Relaxed structures: Ba3In2P4

In Ba3In2P4, one In atom in 8 was replaced by Si, Ga or Cd. All runs used one cell of 36 atoms, in which the atoms and the lattice relaxed.

Ba3In2P4 (C2/c), relaxed in r2SCAN+rVV10:
{"group": "C2/c", "cell": {"a": 14.013, "b": 10.874, "c": 7.068, "beta": 90.16}, "sites": [["Ba", "4e", 0, 0.0989, 0.25], ["Ba", "8f", 0.1225, 0.3705, 0.5438], ["In", "8f", 0.2037, 0.1224, 0.9161], ["P", "8f", 0.1162, 0.3253, 0.027], ["P", "8f", 0.1581, 0.0854, 0.568]]}

Ba3In2P4 (C2/c), relaxed in HISS+SOC:
{"group": "C2/c", "cell": {"a": 14.007, "b": 10.846, "c": 7.096, "beta": 90.41}, "sites": [["Ba", "4e", 0, 0.0991, 0.25], ["Ba", "8f", 0.1231, 0.37, 0.5448], ["In", "8f", 0.2037, 0.122, 0.9156], ["P", "8f", 0.1177, 0.3243, 0.0253], ["P", "8f", 0.1585, 0.0839, 0.5702]]}

Si substituting for In in Ba3In2P4 (C2/c), 1 in 8, relaxed in r2SCAN:
36
Lattice="-0.0078 10.9002 -0.0258 -7.0784 5.4384 7.0751 6.9514 -5.472 7.0531" pbc="T T T"
Ba 0.007 1.071 1.845
In 2.856 -1.338 3.042
P -2.29 9.98 2.998
Ba -1.777 6.865 3.242
P -1.666 3.554 3.327
P 1.602 7.352 3.746
Ba 1.705 4.042 3.787
In -2.939 12.262 4.072
P 2.248 0.916 4.25
Ba -0.131 9.84 5.277
Si 2.819 1.286 6.432
In -4.208 6.756 6.506
P -2.373 11.816 6.549
P 4.739 6.333 6.578
Ba 5.28 -1.467 6.724
Ba -1.761 3.997 6.737
P 5.068 1.809 6.778
P -1.669 7.347 6.849
P 1.622 3.23 7.049
Ba 1.668 6.93 7.291
P -5.455 8.96 7.298
P 2.26 -0.736 7.416
Ba -5.376 12.313 7.405
In 4.029 4.073 7.6
In -2.932 9.549 7.643
P -4.859 4.532 7.651
Ba -0.071 1.043 8.797
In 2.779 -1.307 9.936
P -2.29 9.956 10.094
Ba -1.811 6.839 10.24
P -1.687 3.51 10.404
P 1.502 7.379 10.672
Ba 1.626 4.016 10.971
P 2.091 0.897 11.099
In -2.928 12.205 11.179
Ba -0.104 9.788 12.36

Si substituting for In in Ba3In2P4 (C2/c), 1 in 8, relaxed in PBEsol:
36
Lattice="-0.0015 10.766 -0.0251 -6.9606 5.3675 6.9263 6.898 -5.4005 6.9669" pbc="T T T"
Ba 0.026 1.05 1.821
In 2.837 -1.319 2.999
P -2.233 9.831 2.967
Ba -1.733 6.771 3.191
P -1.61 3.52 3.253
Ba 1.696 4.009 3.714
P 1.584 7.255 3.703
In -2.879 12.113 3.998
P 2.218 0.929 4.169
Ba -0.106 9.721 5.19
Si 2.816 1.276 6.34
In -4.124 6.675 6.37
P 4.731 6.286 6.526
P -2.301 11.695 6.464
Ba 5.256 -1.438 6.639
Ba -1.701 3.953 6.627
P 5.066 1.784 6.682
P -1.591 7.242 6.716
P 1.611 3.208 6.945
Ba 1.683 6.835 7.166
P -5.377 8.858 7.163
Ba -5.284 12.151 7.248
P 2.26 -0.762 7.272
In 4.016 4.026 7.497
P -4.771 4.447 7.472
In -2.86 9.423 7.508
Ba -0.031 1.014 8.65
In 2.787 -1.298 9.773
P -2.205 9.807 9.948
Ba -1.741 6.747 10.068
P -1.592 3.48 10.207
P 1.513 7.275 10.516
Ba 1.653 3.978 10.785
P 2.105 0.914 10.893
In -2.834 12.062 10.988
Ba -0.039 9.676 12.159

Si substituting for In in Ba3In2P4 (C2/c), 1 in 8, relaxed in HSE06:
36
Lattice="-0.0162 10.8791 -0.0271 -7.0611 5.4325 7.0581 6.9422 -5.4677 7.0451" pbc="T T T"
Ba 0.007 1.069 1.84
In 2.854 -1.336 3.038
P -2.291 9.959 2.993
Ba -1.777 6.852 3.244
P -1.665 3.544 3.315
P 1.595 7.34 3.737
Ba 1.705 4.033 3.788
In -2.939 12.239 4.061
P 2.243 0.912 4.238
Ba -0.14 9.825 5.263
Si 2.813 1.276 6.421
In -4.197 6.748 6.486
P -2.373 11.796 6.535
P 4.723 6.312 6.572
Ba 5.269 -1.472 6.721
Ba -1.752 3.987 6.719
P 5.049 1.791 6.766
P -1.667 7.335 6.832
P 1.618 3.218 7.032
Ba 1.658 6.922 7.273
P -5.442 8.95 7.281
P 2.255 -0.745 7.403
Ba -5.353 12.295 7.398
In 4.012 4.053 7.59
P -4.845 4.528 7.634
In -2.928 9.529 7.629
Ba -0.068 1.042 8.783
In 2.777 -1.305 9.916
P -2.284 9.936 10.076
Ba -1.802 6.825 10.222
P -1.678 3.501 10.391
P 1.501 7.37 10.648
Ba 1.625 4.009 10.953
P 2.09 0.896 11.075
In -2.923 12.182 11.16
Ba -0.103 9.771 12.336

Ga substituting for In in Ba3In2P4 (C2/c), 1 in 8, relaxed in r2SCAN:
36
Lattice="-0.0041 10.8774 -0.0068 -7.0769 5.437 7.1178 6.9609 -5.4458 7.0882" pbc="T T T"
Ba 0.003 1.091 1.818
In 2.837 -1.314 3.005
P -2.257 9.957 3.039
Ba -1.775 6.845 3.207
P -1.669 3.544 3.373
P 1.609 7.34 3.75
Ba 1.716 4.024 3.891
In -2.908 12.217 4.133
P 2.207 0.917 4.178
Ba -0.074 9.8 5.327
Ga 2.818 1.302 6.489
In -4.219 6.76 6.526
P 4.749 6.352 6.604
P -2.314 11.8 6.606
Ba 5.23 -1.402 6.732
P 5.206 1.855 6.846
Ba -1.786 4.023 6.794
P -1.692 7.336 6.923
P 1.624 3.386 7.207
P -5.449 8.966 7.311
Ba 1.684 6.867 7.395
P 2.207 -0.832 7.53
Ba -5.373 12.283 7.46
In 4.081 4.076 7.656
P -4.868 4.52 7.65
In -2.928 9.543 7.704
Ba -0.042 1.071 8.846
In 2.773 -1.317 10.01
P -2.288 9.957 10.158
Ba -1.824 6.848 10.353
P -1.704 3.534 10.454
P 1.536 7.351 10.789
Ba 1.64 4.024 10.988
P 2.117 0.914 11.151
In -2.929 12.206 11.246
Ba -0.099 9.788 12.435

Ga substituting for In in Ba3In2P4 (C2/c), 1 in 8, relaxed in PBEsol:
36
Lattice="-0.0016 10.7468 -0.0074 -6.9592 5.3696 6.9797 6.9006 -5.3793 7.0065" pbc="T T T"
Ba 0.017 1.07 1.794
In 2.811 -1.302 2.965
P -2.204 9.812 3.01
Ba -1.735 6.753 3.153
P -1.612 3.513 3.302
P 1.583 7.241 3.711
Ba 1.704 3.99 3.827
P 2.18 0.929 4.1
In -2.852 12.075 4.064
Ba -0.055 9.684 5.244
Ga 2.809 1.293 6.398
In -4.139 6.682 6.4
P -2.246 11.682 6.525
P 4.731 6.303 6.552
Ba 5.198 -1.378 6.651
P 5.193 1.824 6.749
Ba -1.73 3.983 6.686
P -1.621 7.235 6.797
P 1.611 3.36 7.113
P -5.373 8.869 7.187
Ba 1.689 6.775 7.284
Ba -5.281 12.126 7.316
P 2.2 -0.848 7.391
P -4.783 4.438 7.484
In 4.063 4.025 7.559
In -2.86 9.422 7.58
Ba -0.007 1.048 8.709
In 2.776 -1.31 9.858
P -2.207 9.812 10.022
Ba -1.758 6.755 10.189
P -1.619 3.502 10.271
P 1.537 7.249 10.642
Ba 1.659 3.986 10.817
P 2.124 0.927 10.957
In -2.843 12.065 11.069
Ba -0.044 9.676 12.243

Ga substituting for In in Ba3In2P4 (C2/c), 1 in 8, relaxed in HSE06:
36
Lattice="-0.0039 10.8447 -0.0059 -7.0566 5.4211 7.1016 6.9536 -5.4287 7.0837" pbc="T T T"
Ba 0.003 1.085 1.812
In 2.834 -1.31 2.996
P -2.248 9.926 3.039
Ba -1.771 6.825 3.206
P -1.664 3.534 3.37
P 1.611 7.319 3.745
Ba 1.72 4.012 3.888
In -2.898 12.181 4.131
P 2.204 0.914 4.164
Ba -0.069 9.776 5.319
Ga 2.819 1.3 6.479
In -4.204 6.74 6.507
P 4.746 6.334 6.604
P -2.3 11.765 6.601
Ba 5.221 -1.397 6.728
P 5.204 1.851 6.845
Ba -1.78 4.011 6.786
P -1.685 7.314 6.914
P 1.627 3.38 7.197
P -5.43 8.94 7.293
Ba 1.689 6.848 7.384
Ba -5.35 12.246 7.447
P 2.206 -0.834 7.518
P -4.854 4.505 7.628
In 4.079 4.064 7.655
In -2.915 9.514 7.696
Ba -0.033 1.066 8.834
In 2.778 -1.313 9.994
P -2.273 9.927 10.147
Ba -1.813 6.828 10.341
P -1.694 3.525 10.44
P 1.545 7.329 10.773
Ba 1.65 4.013 10.972
P 2.122 0.914 11.131
In -2.913 12.171 11.233
Ba -0.087 9.764 12.416

Ga substituting for In in Ba3In2P4 (C2/c), 1 in 8, relaxed in HISS+SOC:
36
Lattice="-0.0042 10.8098 -0.0056 -7.0487 5.404 7.086 6.9319 -5.4113 7.0541" pbc="T T T"
Ba 0.001 1.084 1.807
In 2.827 -1.303 2.987
P -2.254 9.904 3.022
Ba -1.766 6.807 3.202
P -1.676 3.516 3.362
P 1.615 7.302 3.728
Ba 1.708 3.994 3.87
In -2.898 12.138 4.117
P 2.203 0.902 4.158
Ba -0.073 9.743 5.302
Ga 2.807 1.291 6.459
In -4.201 6.715 6.494
P 4.723 6.304 6.567
P -2.308 11.718 6.571
Ba 5.209 -1.396 6.706
P 5.174 1.851 6.821
Ba -1.779 3.994 6.769
P -1.7 7.298 6.895
P 1.629 3.362 7.171
P -5.414 8.905 7.272
Ba 1.673 6.83 7.354
Ba -5.351 12.21 7.424
P 2.2 -0.822 7.503
In 4.063 4.055 7.624
P -4.844 4.501 7.62
In -2.918 9.487 7.67
Ba -0.043 1.064 8.806
In 2.764 -1.304 9.963
P -2.285 9.905 10.106
Ba -1.815 6.811 10.312
P -1.712 3.507 10.412
P 1.542 7.313 10.734
Ba 1.63 3.997 10.931
P 2.113 0.901 11.105
In -2.92 12.128 11.197
Ba -0.1 9.73 12.377

Cd substituting for In in Ba3In2P4 (C2/c), 1 in 8, relaxed in r2SCAN:
36
Lattice="-0.0002 10.9367 0.009 -7.0752 5.4744 7.0882 7.0156 -5.4625 7.0985" pbc="T T T"
Ba -0.009 1.085 1.755
In 2.85 -1.324 2.945
P -2.244 10.014 3.048
Ba -1.742 6.895 3.193
P -1.653 3.543 3.365
P 1.627 7.393 3.734
Ba 1.728 4.021 3.942
P 2.208 0.914 4.024
In -2.886 12.266 4.147
Ba 0.008 9.876 5.335
Cd 2.849 1.348 6.53
In -4.188 6.812 6.495
P 4.772 6.392 6.605
P -2.252 11.865 6.61
Ba 5.233 -1.388 6.772
Ba -1.743 4.06 6.802
P 5.429 1.942 6.913
P -1.675 7.403 6.918
P 1.574 3.612 7.326
P -5.431 9.017 7.263
Ba 1.692 6.899 7.449
Ba -5.349 12.362 7.407
P 2.196 -0.938 7.603
P -4.835 4.549 7.559
In 4.113 4.105 7.663
In -2.912 9.607 7.684
Ba -0.002 1.081 8.845
In 2.835 -1.343 10.049
P -2.278 10.025 10.148
P -1.696 3.553 10.434
Ba -1.794 6.899 10.386
Ba 1.682 4.052 10.92
P 1.602 7.391 10.875
P 2.199 0.926 11.131
In -2.927 12.285 11.225
Ba -0.059 9.874 12.423

Cd substituting for In in Ba3In2P4 (C2/c), 1 in 8, relaxed in PBEsol:
36
Lattice="-0.0009 10.7992 0.0055 -6.9614 5.4039 6.9435 6.9551 -5.3965 7.0092" pbc="T T T"
Ba 0.001 1.059 1.729
In 2.826 -1.312 2.904
P -2.196 9.86 3.014
Ba -1.706 6.797 3.134
P -1.597 3.508 3.285
P 1.595 7.29 3.694
P 2.189 0.932 3.948
Ba 1.716 3.979 3.877
In -2.837 12.117 4.067
Ba 0.026 9.763 5.244
Cd 2.839 1.336 6.424
In -4.112 6.728 6.366
P 4.744 6.333 6.544
P -2.195 11.741 6.518
Ba 5.203 -1.368 6.685
Ba -1.692 4.016 6.685
P 5.403 1.899 6.797
P -1.604 7.298 6.78
P -5.363 8.911 7.138
P 1.561 3.562 7.22
Ba 1.694 6.805 7.326
Ba -5.262 12.194 7.259
P -4.755 4.461 7.387
P 2.194 -0.943 7.451
In -2.848 9.479 7.549
In 4.089 4.042 7.556
Ba 0.031 1.056 8.699
In 2.836 -1.333 9.886
P -2.203 9.871 9.998
P -1.612 3.515 10.24
Ba -1.73 6.8 10.217
Ba 1.697 4.007 10.742
P 1.598 7.287 10.712
P 2.203 0.937 10.927
In -2.85 12.133 11.032
Ba -0.013 9.756 12.215

Cd substituting for In in Ba3In2P4 (C2/c), 1 in 8, relaxed in r2SCAN+rVV10:
36
Lattice="-0.0002 10.8928 0.0085 -7.0385 5.4521 7.0179 6.998 -5.4409 7.0475" pbc="T T T"
Ba -0.007 1.074 1.741
In 2.846 -1.321 2.928
P -2.233 9.965 3.027
Ba -1.723 6.865 3.175
P -1.635 3.533 3.323
P 1.618 7.358 3.714
Ba 1.719 4.007 3.895
P 2.207 0.919 3.987
In -2.872 12.219 4.102
Ba 0.014 9.84 5.289
In -4.163 6.785 6.439
Cd 2.849 1.346 6.48
P 4.763 6.373 6.564
P -2.236 11.826 6.557
Ba 5.232 -1.381 6.732
Ba -1.721 4.046 6.743
P -1.652 7.369 6.846
P 5.424 1.929 6.855
P -5.409 8.984 7.206
P 1.57 3.599 7.267
Ba -5.324 12.309 7.332
Ba 1.688 6.869 7.377
P 2.197 -0.94 7.532
P -4.805 4.521 7.48
In 4.105 4.084 7.601
In -2.89 9.567 7.609
Ba 0.01 1.077 8.769
In 2.837 -1.337 9.969
P -2.254 9.976 10.064
P -1.666 3.541 10.337
Ba -1.764 6.867 10.299
Ba 1.682 4.039 10.829
P 1.602 7.358 10.789
P 2.204 0.931 11.032
In -2.901 12.236 11.123
Ba -0.042 9.837 12.316

Cd substituting for In in Ba3In2P4 (C2/c), 1 in 8, relaxed in HSE06:
36
Lattice="-0.0053 10.9073 0.0084 -7.0653 5.4626 7.0776 7.0036 -5.4515 7.0864" pbc="T T T"
Ba -0.012 1.081 1.75
In 2.845 -1.324 2.941
P -2.242 9.988 3.046
Ba -1.747 6.878 3.189
P -1.654 3.533 3.36
P 1.622 7.372 3.723
Ba 1.726 4.009 3.935
P 2.198 0.909 4.011
In -2.886 12.234 4.14
Ba 0.003 9.847 5.326
Cd 2.838 1.349 6.522
In -4.184 6.798 6.484
P 4.762 6.371 6.595
P -2.251 11.832 6.602
Ba 5.215 -1.386 6.762
Ba -1.746 4.049 6.795
P 5.421 1.935 6.904
P -1.677 7.384 6.91
P -5.424 8.994 7.247
P 1.568 3.606 7.312
Ba 1.691 6.877 7.44
Ba -5.341 12.331 7.391
P -4.831 4.542 7.545
P 2.187 -0.937 7.588
In 4.106 4.09 7.651
In -2.91 9.58 7.672
Ba -0.006 1.074 8.832
In 2.829 -1.341 10.034
P -2.279 9.998 10.136
P -1.698 3.543 10.418
Ba -1.803 6.88 10.37
Ba 1.68 4.04 10.899
P 1.597 7.372 10.857
P 2.19 0.921 11.109
In -2.928 12.253 11.206
Ba -0.064 9.848 12.403
